Relaxed structures: LaGe2

In LaGe2, one Ge atom in 20 was replaced by Al, Si or As. All runs used one cell of 30 atoms, in which the atoms and the lattice relaxed.

LaGe2 (I41/amd), relaxed in r2SCAN:
{"group": "I4_1/amd", "origin": 2, "cell": {"a": 4.312, "c": 15.573}, "sites": [["Ge", "8e", 0, 0.25, 0.293], ["La", "4a", 0, 0.25, 0.875]]}

LaGe2 (I41/amd), relaxed in PBEsol:
{"group": "I4_1/amd", "origin": 2, "cell": {"a": 4.237, "c": 15.574}, "sites": [["Ge", "8e", 0, 0.25, 0.7934], ["La", "4b", 0, 0.25, 0.375]]}

LaGe2 (I41/amd), relaxed in HSE06:
{"group": "I4_1/amd", "origin": 2, "cell": {"a": 4.274, "c": 15.754}, "sites": [["Ge", "8e", 0, 0.25, 0.7934], ["La", "4b", 0, 0.25, 0.375]]}

Al substituting for Ge in LaGe2 (I41/amd), 1 in 20, relaxed in r2SCAN:
30
Lattice="8.6731 -4.3519 0 4.3402 8.7111 0 2.1664 -6.5315 7.6537" pbc="T T T"
La 6.47 -2.147 0.015
La 2.194 2.205 0.022
La 10.82 2.154 0.022
La 6.543 6.506 0.015
Ge 8.673 -4.352 1.222
Ge 8.675 0.029 1.241
Ge 4.338 4.33 1.241
Ge 4.351 0.018 1.287
Ge 8.663 4.342 1.287
Ge 8.664 -2.163 2.522
Ge 13.023 2.17 2.522
Ge 4.337 -2.176 2.576
Ge 4.337 2.188 2.6
Ge 8.676 2.171 2.6
La 6.505 -4.353 3.818
La 10.841 -4.351 3.818
La 6.511 -0.019 3.801
La 10.843 0.004 3.827
La 6.502 4.378 3.801
Ge 8.623 -6.51 5.055
Ge 4.337 -2.176 5.104
Ge 8.723 -2.194 5.055
Ge 13.06 -2.169 5.14
Ge 8.626 2.176 5.14
Ge 6.465 -6.523 6.409
Ge 10.801 -6.543 6.356
Ge 6.546 -2.161 6.356
Ge 10.882 -2.181 6.409
Al 6.507 2.18 6.412
La 8.673 -4.352 7.653

Al substituting for Ge in LaGe2 (I41/amd), 1 in 20, relaxed in PBEsol:
30
Lattice="8.4481 -4.2616 0 4.2265 8.528 0 2.1108 -6.3948 7.7424" pbc="T T T"
La 6.304 -2.109 0.02
La 10.531 2.111 0.016
La 2.143 2.156 0.016
La 6.37 6.376 0.02
Ge 8.448 -4.262 1.2
Ge 4.234 0.019 1.292
Ge 8.446 0.016 1.267
Ge 8.44 4.248 1.292
Ge 4.228 4.25 1.267
Ge 4.224 -2.131 2.595
Ge 8.446 -2.138 2.555
Ge 4.228 2.142 2.636
Ge 8.446 2.125 2.636
Ge 12.676 2.143 2.555
La 6.337 -4.266 3.861
La 10.559 -4.257 3.861
La 6.339 -0.016 3.852
La 10.561 0.002 3.873
La 6.336 4.283 3.852
Ge 8.429 -6.383 5.097
Ge 4.224 -2.131 5.133
Ge 8.467 -2.14 5.097
Ge 12.687 -2.125 5.182
Ge 8.436 2.13 5.182
Ge 6.331 -6.389 6.502
Ge 10.539 -6.415 6.474
Ge 6.357 -2.108 6.474
Ge 10.565 -2.134 6.502
Al 6.337 2.133 6.473
La 8.448 -4.262 7.738

Al substituting for Ge in LaGe2 (I41/amd), 1 in 20, relaxed in HSE06:
30
Lattice="8.4844 -4.3031 0 4.2449 8.6117 0 2.1197 -6.4574 7.8609" pbc="T T T"
La 6.331 -2.13 0.022
La 10.576 2.13 0.014
La 2.154 2.178 0.014
La 6.398 6.439 0.022
Ge 8.484 -4.303 1.206
Ge 4.255 0.023 1.322
Ge 8.48 0.023 1.284
Ge 4.249 4.285 1.284
Ge 8.474 4.285 1.322
Ge 4.242 -2.152 2.628
Ge 8.483 -2.153 2.579
Ge 12.731 2.159 2.579
Ge 8.482 2.14 2.685
Ge 4.247 2.169 2.685
La 6.366 -4.311 3.915
La 10.603 -4.295 3.915
La 6.364 -0.014 3.918
La 10.607 0.003 3.932
La 6.366 4.323 3.918
Ge 8.468 -6.446 5.153
Ge 4.242 -2.152 5.191
Ge 8.501 -2.16 5.153
Ge 12.731 -2.145 5.271
Ge 8.482 2.151 5.271
Ge 6.366 -6.452 6.622
Ge 10.586 -6.475 6.58
Ge 10.603 -2.155 6.622
Ge 6.383 -2.132 6.58
Al 6.365 2.154 6.58
La 8.484 -4.303 7.855

Si substituting for Ge in LaGe2 (I41/amd), 1 in 20, relaxed in r2SCAN:
30
Lattice="8.6344 -4.3165 0 4.318 8.6347 0 2.1582 -6.4756 7.7317" pbc="T T T"
La 6.476 2.159 0.006
Ge 8.634 -4.317 1.199
Ge 4.322 0.017 1.262
Ge 8.635 0.012 1.272
Ge 4.317 4.307 1.272
Ge 8.631 4.302 1.262
Ge 4.317 -2.158 2.573
Ge 8.632 -2.164 2.581
Ge 4.31 2.164 2.624
Ge 8.642 2.154 2.624
Ge 12.955 2.166 2.581
La 6.473 -4.322 3.858
La 10.796 -4.311 3.858
La 6.475 0.007 3.875
La 10.793 0.001 3.879
La 6.478 4.312 3.875
Ge 8.634 -6.468 5.13
Ge 4.317 -2.158 5.118
Ge 8.634 -2.165 5.13
Ge 13.018 -2.154 5.199
Ge 8.568 2.156 5.199
Ge 6.469 -6.474 6.455
Ge 10.794 -6.471 6.456
Ge 6.475 -2.162 6.456
Ge 10.8 -2.159 6.455
Si 6.476 2.159 6.475
La 8.641 -8.637 7.727
La 4.308 -4.319 7.723
La 12.961 -4.314 7.723
La 8.628 0.004 7.727

Si substituting for Ge in LaGe2 (I41/amd), 1 in 20, relaxed in PBEsol:
30
Lattice="8.4713 -4.2319 0 4.2354 8.4634 0 2.1179 -6.3476 7.7551" pbc="T T T"
La 6.353 2.116 0.005
Ge 8.471 -4.232 1.197
Ge 4.239 0.011 1.261
Ge 8.472 0.008 1.272
Ge 4.235 4.224 1.272
Ge 8.467 4.22 1.261
Ge 4.236 -2.116 2.597
Ge 8.47 -2.127 2.596
Ge 4.23 2.118 2.637
Ge 8.476 2.113 2.637
Ge 12.708 2.127 2.596
La 6.35 -4.237 3.873
La 10.592 -4.226 3.873
La 6.352 0.004 3.888
La 10.589 0 3.89
La 6.354 4.227 3.888
Ge 8.475 -6.343 5.139
Ge 4.236 -2.116 5.136
Ge 8.468 -2.121 5.139
Ge 12.76 -2.112 5.199
Ge 8.418 2.112 5.199
Ge 6.352 -6.347 6.479
Ge 10.59 -6.342 6.485
Ge 6.353 -2.121 6.485
Ge 10.59 -2.117 6.479
Si 6.353 2.116 6.491
La 8.478 -8.468 7.748
La 4.227 -4.236 7.745
La 12.715 -4.228 7.745
La 8.465 0.004 7.748

Si substituting for Ge in LaGe2 (I41/amd), 1 in 20, relaxed in HSE06:
30
Lattice="8.5467 -4.2626 0 4.2727 8.5238 0 2.137 -6.3932 7.8597" pbc="T T T"
La 6.41 2.131 0.01
Ge 8.547 -4.263 1.202
Ge 4.277 0.008 1.273
Ge 8.547 0.008 1.286
Ge 4.272 4.253 1.286
Ge 8.543 4.253 1.273
Ge 4.273 -2.131 2.641
Ge 8.548 -2.142 2.635
Ge 12.818 2.14 2.635
Ge 4.266 2.132 2.678
Ge 8.554 2.129 2.678
La 6.408 -4.267 3.922
La 10.685 -4.259 3.922
La 6.409 0.005 3.94
La 10.683 -0.001 3.943
La 6.41 4.257 3.94
Ge 8.551 -6.388 5.207
Ge 4.273 -2.131 5.207
Ge 8.543 -2.137 5.207
Ge 12.874 -2.128 5.274
Ge 8.492 2.126 5.274
Ge 6.411 -6.387 6.565
Ge 10.682 -6.388 6.572
Ge 6.411 -2.138 6.572
Ge 10.682 -2.138 6.565
Si 6.41 2.131 6.576
La 4.265 -4.266 7.849
La 12.829 -4.259 7.849
La 8.553 -8.529 7.853
La 8.54 0.004 7.853

As substituting for Ge in LaGe2 (I41/amd), 1 in 20, relaxed in r2SCAN:
30
Lattice="8.6567 -4.2815 0 4.3342 8.5749 0 2.1612 -6.4282 7.8128" pbc="T T T"
La 6.495 2.147 0.013
Ge 8.657 -4.282 1.327
Ge 4.322 -0.018 1.273
Ge 8.664 -0.009 1.292
Ge 4.327 4.302 1.292
Ge 8.669 4.311 1.273
Ge 4.328 -2.141 2.643
Ge 4.33 2.134 2.615
Ge 8.661 2.16 2.615
Ge 8.668 -2.146 2.654
Ge 12.98 2.158 2.654
La 6.499 -4.279 3.921
La 10.814 -4.284 3.921
La 6.491 0.027 3.903
La 10.824 0.006 3.901
La 6.5 4.267 3.903
Ge 8.71 -6.433 5.207
Ge 4.328 -2.141 5.19
Ge 8.603 -2.13 5.207
Ge 12.881 -2.14 5.172
Ge 8.767 2.152 5.172
As 6.495 2.147 6.365
Ge 6.566 -6.44 6.529
Ge 10.748 -2.123 6.529
Ge 10.851 -6.428 6.563
Ge 6.462 -2.135 6.563
La 8.677 -8.602 7.796
La 4.323 -4.319 7.809
La 12.991 -4.245 7.809
La 8.637 0.039 7.796

As substituting for Ge in LaGe2 (I41/amd), 1 in 20, relaxed in PBEsol:
30
Lattice="8.5166 -4.216 0 4.2607 8.4369 0 2.128 -6.3264 7.7861" pbc="T T T"
La 6.389 2.11 0.006
Ge 8.517 -4.216 1.319
Ge 4.251 -0.013 1.26
Ge 8.518 -0.007 1.273
Ge 4.259 4.228 1.273
Ge 8.526 4.234 1.26
Ge 4.258 -2.108 2.632
Ge 8.523 -2.104 2.649
Ge 4.261 2.102 2.604
Ge 8.517 2.119 2.604
Ge 12.771 2.109 2.649
La 6.389 -4.213 3.903
La 10.644 -4.219 3.903
La 6.386 0.021 3.899
La 10.647 0.002 3.887
La 6.391 4.2 3.899
Ge 12.717 -2.11 5.145
Ge 8.577 2.114 5.145
Ge 8.549 -6.331 5.187
Ge 4.258 -2.108 5.167
Ge 8.485 -2.101 5.187
Ge 6.425 -6.337 6.503
Ge 10.668 -6.324 6.525
Ge 6.365 -2.108 6.525
Ge 10.609 -2.095 6.503
As 6.389 2.11 6.453
La 8.532 -8.457 7.776
La 4.249 -4.242 7.78
La 12.784 -4.19 7.78
La 8.501 0.025 7.776

As substituting for Ge in LaGe2 (I41/amd), 1 in 20, relaxed in HSE06:
30
Lattice="8.6575 -4.2023 0 4.3349 8.4168 0 2.1613 -6.3096 7.9109" pbc="T T T"
La 6.496 2.107 0.019
Ge 8.658 -4.202 1.304
Ge 4.321 -0.012 1.257
Ge 8.669 -0.009 1.269
Ge 4.324 4.223 1.269
Ge 8.671 4.227 1.257
Ge 4.329 -2.101 2.706
Ge 8.663 -2.101 2.72
Ge 4.333 2.099 2.684
Ge 8.659 2.115 2.684
Ge 12.987 2.114 2.72
La 10.825 0.006 3.947
La 6.5 -4.202 3.966
La 10.815 -4.203 3.966
La 6.492 0.026 3.954
La 6.501 4.189 3.954
Ge 8.703 -6.313 5.287
Ge 4.329 -2.101 5.272
Ge 8.612 -2.091 5.287
Ge 12.892 -2.1 5.258
Ge 8.758 2.112 5.258
As 6.496 2.107 6.448
Ge 6.561 -6.321 6.597
Ge 10.848 -6.304 6.622
Ge 6.467 -2.101 6.622
Ge 10.754 -2.084 6.597
La 8.676 -8.44 7.898
La 4.32 -4.236 7.904
La 12.995 -4.168 7.904
La 8.639 0.035 7.898
